Computed properties of MnFePb2 (P4/mmm)

MnFePb2 was built from MnFeSi2 (P4/mmm) by replacing Si by Pb.

How was it computed?
The geometry is from PBEsol (VASP, 500 eV cutoff) under symmetry constraints. Values from the machine-learned potential PET-OMat-S follow a separate relaxation.

Computing times, on virtual CPUs of a shared Intel Xeon server
Method | k-points | One run
PBEsol (VASP) | 9×9×13 | not given
RPA@PBEsol (VASP) | n/a | not given
PET-OMat-S | n/a | under 1 s on 1 CPU
PBEsol+DMFT (w2dynamics) | 14×12×12 | 8 min on 8 CPUs
One run is the wall time to compute the 4-atom cell from scratch, at fixed geometry with those k-points, plus any analysis of its bands, orbitals and charges, which differs between methods. The RPA's time for a cell covers about twenty starts of its program, on the primitive cell and several k-meshes, which count as one run. DMFT's k-points and times are for primitive cells, which can have fewer atoms, and one run covers its bands and all the iterations of its loop.

A machine-learned potential finds that this structure, once disturbed, distorts and gains at least 113 meV per atom. The formation energy's elemental references include antiferromagnetic fcc Mn. The Fermi velocity is from interpolated bands, which at times puts it 10 to 20% too low. The density of states is a broadened average over interpolated bands, and can be 20% or more from the value at the Fermi level itself. Bulk MnFePb2 was computed with parallel spins. At its relaxed geometry under PBEsol, the lower of two antiparallel starts ends about 95 meV per magnetic atom higher, and no other order was tried.

Where are the atoms?
The crystal is tetragonal (P4/mmm). Its primitive cell in extended XYZ format, in Å:
4
Lattice="4.6051 0 0 0 4.6051 0 0 0 3.663" pbc="T T T"
Pb 0 2.303 1.832
Pb 2.303 0 1.832
Mn 0 0 0
Fe 2.303 2.303 0

What is known of its stability?
At 0 K, PBEsol finds it unstable against strain. In PBEsol it is unstable against its elements. The RPA's numerical error is about 5 meV per atom in a crystal with a clear gap and 15 in one without (40 in a magnetic metal), or at times three times that, so it doesn't resolve smaller differences. Its formation energies count from magnetic elements whose own energies can be 0.1 to 0.2 eV per atom off. In RPA@PBEsol (VASP), at the PBEsol geometry and so with some strain energy, this crystal's formation energy from the elements is 0.446 eV/atom.

What does the calculation predict?
Property | Method and value
Formation energy (eV/atom) | PBEsol gives 0.630, PET-OMat-S gives 0.577
Spin moment per atom (μB) | PBEsol gives 1.57
Volume per atom (Å³) | PBEsol gives 19.42, PET-OMat-S gives 21.12
Density of states at E_F (states/eV per atom) | PBEsol gives 0.96
Mean Fermi velocity (10⁵ m/s) | PBEsol gives 3.3

It has no band gap in PBEsol, and the states at the Fermi level are mainly Fe d and Mn d. r2SCAN in the program VASP has no result, as it relaxes the crystal to another structure. OFR2 in the program VASP has no result, as it failed a test of convergence. Dynamical mean-field theory (PBEsol+DMFT in w2dynamics; U = 6.6 eV and J = 0.82 eV on Fe d; U = 6 eV and J = 0.76 eV on Mn d) describes the paramagnet at 600 K. Such results depend on U and J. The paramagnet is a metal whose carriers scatter strongly off the large moments of Mn and Fe, so no mass enhancement is given. It has unscreened d moments of up to 3.5 μB.